Relaxed structures: LaAu2

In LaAu2, every La atom was replaced by Li or Ag. Each began in the structure of LaAu2, and the atoms and the lattice relaxed within its symmetry.

LaAu2 (Imma), relaxed in PBEsol (VASP):
{"group": "Imma", "cell": {"a": 4.647, "b": 7.14, "c": 8.288}, "sites": [["Au", "8h", 0, 0.0351, 0.1629], ["La", "4e", 0, 0.25, 0.5334]]}

LaAu2 (Imma), relaxed in TPSS (VASP):
{"group": "Imma", "cell": {"a": 4.732, "b": 7.18, "c": 8.343}, "sites": [["Au", "8h", 0, 0.0335, 0.1639], ["La", "4e", 0, 0.25, 0.5317]]}

LiAu2 (Cmmm), unstable to distortion according to a learned potential, relaxed in TPSS (VASP):
{"group": "Cmmm", "cell": {"a": 4.856, "b": 7.808, "c": 2.75}, "sites": [["Au", "4i", 0, 0.1743, 0], ["Li", "2c", 0, 0.5, 0.5]]}

AgAu2 (Cmmm), unstable to distortion according to a learned potential, relaxed in PBEsol (VASP):
{"group": "Cmmm", "cell": {"a": 4.628, "b": 8.093, "c": 2.765}, "sites": [["Ag", "2c", 0, 0.5, 0.5], ["Au", "4i", 0, 0.166, 0]]}

AgAu2 (Cmmm), unstable to distortion according to a learned potential, relaxed in TPSS (VASP):
{"group": "Cmmm", "cell": {"a": 4.674, "b": 8.167, "c": 2.792}, "sites": [["Ag", "2c", 0, 0.5, 0.5], ["Au", "4i", 0, 0.166, 0]]}
